Relaxed structures: CuAlCr4S8

In CuAlCr4S8, one S atom in 16 (next to 3 Cr and 1 Cu) was replaced by Br or Sb. All runs used one cell of 28 atoms, in which the atoms and the lattice relaxed.

Br substituting for S (next to 3 Cr and 1 Cu) in CuAlCr4S8 (I-4m2), 1 in 16, spin-polarized, relaxed in PBE (VASP):
28
Lattice="0.0039 0.0055 7.0742 5.7719 -4.0814 0 5.7629 8.1499 0.0095" pbc="T T T"
S 5.11 -2.168 0.016
S 2.025 0.014 0.016
Cu 4.336 0.01 0.01
S 7.886 2.179 0.017
Al 2.891 4.088 0.047
S 5.198 4.08 0.017
Cr 9.388 4.131 0.079
Cr 6.538 6.147 0.079
S 5.099 7.212 1.622
Cr 0.709 1.002 1.729
S 7.89 5.036 1.713
Cr 6.458 3.011 1.819
S 5.093 1.081 1.907
S 2.115 2.991 1.909
Cu 4.175 5.904 3.188
S 7.746 2.032 3.535
S 5.106 3.899 3.535
Al 2.915 -1.999 3.585
S 5.208 -2.034 3.556
Cr 6.46 0.056 3.551
S 2.118 0.151 3.556
Cr 3.671 2.028 3.551
S 5.104 1.095 5.194
S 2.137 3.022 5.212
Cr 6.472 3.031 5.279
Br 5.051 7.143 5.31
Cr 0.768 1.086 5.386
S 7.892 5.038 5.449

Sb substituting for S (next to 3 Cr and 1 Cu) in CuAlCr4S8 (I-4m2), 1 in 16, spin-polarized, relaxed in PBE (VASP):
28
Lattice="0.0324 0.0458 7.1062 5.7927 -4.0961 0 5.7636 8.1509 0.0794" pbc="T T T"
S 5.145 -2.146 0.076
S 2.055 0.04 0.076
Cu 4.365 0.029 0.051
Al 2.902 4.103 0.052
Cr 9.439 4.17 0.096
Cr 6.578 6.193 0.096
S 5.117 7.237 1.627
Cr 0.719 1.017 1.786
S 7.893 5.019 1.825
S 2.131 3.014 1.943
Cr 6.475 3.014 1.86
S 5.106 1.076 1.96
Cu 4.208 5.951 3.252
S 5.23 -2.051 3.623
Al 2.922 -2.012 3.576
Cr 6.484 0.049 3.603
S 2.116 0.151 3.623
Cr 3.678 2.033 3.603
S 7.752 2.024 3.563
S 5.116 3.887 3.563
S 5.133 1.115 5.24
S 2.165 3.062 5.253
Cr 6.504 3.053 5.318
Sb 5.003 7.076 5.324
Cr 0.775 1.095 5.522
S 7.929 5.069 5.54
S 7.938 2.228 7.148
S 5.247 4.131 7.148
